Relaxed structures: NbTi3Si4

In NbTi3Si4, every Nb atom was replaced by Zr or Ta. Each began in the structure of NbTi3Si4, and the atoms and the lattice relaxed within its symmetry.

ZrTi3Si4 (Pmmm), held on the lattice of NbTi3Si4, relaxed in LDA (GPAW):
{"group": "Pmmm", "cell": {"a": 3.524, "b": 4.262, "c": 7.54}, "sites": [["Si", "2r", 0, 0.5, 0.2438], ["Si", "2s", 0.5, 0, 0.2391], ["Ti", "1a", 0, 0, 0], ["Ti", "1f", 0.5, 0.5, 0], ["Ti", "1h", 0.5, 0.5, 0.5], ["Zr", "1c", 0, 0, 0.5]]}
